Crystal record: Nd2Ni3Ge2 (Pmma)

The starting structure is that of Ca2Ni3Ge2 (Pmma), with Ca replaced by Nd.

VASP relaxed the atoms and the lattice in PBE, with PBE PAW potentials (Ni_pv, Ge_d, Nd_3), a 520 eV cutoff, Gaussian smearing of 0.1 eV and 3×7×4 k-points along the computed cell's own vectors. The spins are collinear and spin–orbit coupling is left out, so no moment has an orbital part. An atom's moment is the part within a sphere round it, so the atoms' moments needn't add up to the cell's.

Computing times, on virtual CPUs of a shared Intel Xeon server
Method | k-points | Work | Runs | Total CPU time
PBE (VASP) | 3×7×4 | 1 cell of 14 atoms, relaxed | 6 | 8.2 h
A total includes any relaxation, mostly from another method's geometry, and further runs for band edges, spin states, other properties or references, whose cells and meshes can differ.

The 4f electrons of Nd are frozen in the core, as in Nd³⁺, so no computed moment includes theirs. By Hund's rules the free ion has 3.27 μB, from spin and orbit together, and a crystal's field can lower that. The PBE formation energy is against the pure elements, each relaxed by the same method, and has no fitted corrections. In a test on known compounds, such values lay typically 0.05 eV per atom from measured enthalpies, and over 0.18 in one case of ten. It doesn't show whether the crystal is stable against other compounds.

Property | Method and value
Net spin moment of the 14-atom cell, without the 4f electrons of Nd | PBE gives 0.00 μB
Formation energy | PBE gives −0.598 eV/atom
Volume | PBE gives 18.47 Å³ per atom

In PBE the state given has no atom with a moment of 0.1 μB or more, and no gap or one of under 0.1 eV. Its spins started with sizes of 1.5 μB on Ni. The crystal was first relaxed from a start with parallel spins, and two other patterns of signs were then tried at that geometry. Both ended with much the same moments as the first. An order that wasn't tried may lie lower. The relaxation kept the symmetry of the atoms and their starting spins. Any distortions of under 0.02 Å were then averaged out.

The crystal is orthorhombic, Pmma (No. 51), with a = 9.313 Å, b = 4.041 Å, c = 6.872 Å. These and the sites are of the conventional cell, and the computed one has 14 atoms.

Element | Site | Position | Spin moment in PBE, without the 4f electrons of Nd (μB)
Ni | 2f | 1/4, 1/2, 0.1802 | 0.00
Ni | 4i | 0.0654, 0, 0.1698 | 0.00
Ge | 2e | 1/4, 0, 0.4050 | 0.00
Ge | 2b | 0, 1/2, 0 | 0.00
Nd | 2e | 3/4, 0, 0.1504 | 0.00
Nd | 2d | 0, 1/2, 1/2 | 0.00